Computed properties of ZrMoWO8 (Cm)

This crystal was modelled from ZrMo2O8 (C2/m) by replacing 50% of the Mo by W in an ordered pattern. Relaxed with PBEsol (Quantum ESPRESSO) in place of PBEsol (VASP), this cell has proportions that differ by 2%, so its geometry is uncertain.

How was it computed?
PBEsol: plane-wave DFT (VASP), gave the structure
G0W0@r2SCAN: many-body GW (VASP), at the PBEsol geometry

Computing times, on virtual CPUs of a shared AMD EPYC server
Method | k-points | One run
PBEsol (VASP) | 5×5×5 | not given
rSCAN (VASP) | 5×5×5 | not given
OFR2 (VASP) | 5×5×5 | not given
HSE06 (Quantum ESPRESSO) | 3×3×3 | 15 min on 16 CPUs
HSEsol (VASP) | 3×3×3 | not given
G0W0@r2SCAN (VASP) | 3×3×2 | not given
evGW0@r2SCAN (VASP) | 2×2×2 | not given
One run is the wall time to compute the 11-atom cell from scratch, at fixed geometry with those k-points, plus any analysis of its bands, orbitals and charges, which differs between methods.

The G0W0@r2SCAN gap is rough, as its basis and k-mesh aren't fully converged. Spin-orbit coupling is left out of the properties listed below, though the crystal holds W. Optical values are for the mean permittivity over polarisations, from direct transitions, broadened by 0.1 eV or more, and lack excitons, local fields and phonons. They have a k-mesh of their own (8×8×8), which can leave them a few per cent off. For G0W0@r2SCAN they come from the transitions of PBEsol, all moved by the difference between the direct gaps, which can jump by a few tenths of an eV where that gap changes its k-point or its bands. The onset of absorption is not the band gap. In tests on known crystals, it was typically 23% too low in PBEsol and 8% too low in r2SCAN.

What does the calculation predict?
Property | Method and value
Band gap (eV) | PBEsol gives 2.78, G0W0@r2SCAN gives 4.64
Formation energy (eV/atom) | PBEsol gives −2.469
Volume per atom (Å³) | PBEsol gives 16.64
Onset of strong absorption (10 per μm), in eV | PBEsol gives 3.30, G0W0@r2SCAN gives 5.05

In PBEsol the gap is nearly direct; the valence edge is mainly O p; the conduction edge is mainly Mo d and Zr d. In Quantum ESPRESSO, PBEsol gives a volume per atom of 16.28 Å³. The self-consistent evGW0@r2SCAN in the program VASP gives a band gap of 4.95 eV. OFR2 in the program VASP disagrees on the volume per atom, giving 14.70 Å³.

What is known of its stability?
At 0 K, PBEsol finds no imaginary vibration at the zone centre.

Where are the atoms?
{"space_group": "Cm (No. 8)", "abc_angstrom": [9.715, 6.018, 6.343], "angles": [90, 99.25, 90], "sites": [["O", "4b", 0.0769, 0.2474, 0.8207], ["O", "4b", 0.424, 0.2594, 0.1808], ["O", "2a", 0.1909, 0, 0.2029], ["O", "2a", 0.8111, 0, 0.7883], ["O", "2a", 0.3833, 0, 0.5777], ["O", "2a", 0.6081, 0, 0.4245], ["Zr", "2a", 0.0009, 0, 0.0012], ["W", "2a", 0.3763, 0, 0.2973], ["Mo", "2a", 0.6275, 0, 0.7051]]}